Relaxed structures: Mn3Co3Ga2

In Mn3Co3Ga2, every Mn atom was replaced by Fe or Re. Each began in the structure of Mn3Co3Ga2, and the atoms and the lattice relaxed within its symmetry.

Mn3Co3Ga2 (R-3m), spin-polarized, relaxed in PBE (GPAW) (doubtful):
{"group": "R-3m", "cell": {"a": 4.088, "c": 20.369}, "sites": [["Co", "3a", 0, 0, 0], ["Co", "6c", 0, 0, 0.1241], ["Ga", "6c", 0, 0, 0.2455], ["Mn", "3b", 0, 0, 0.5], ["Mn", "6c", 0, 0, 0.3746]]}
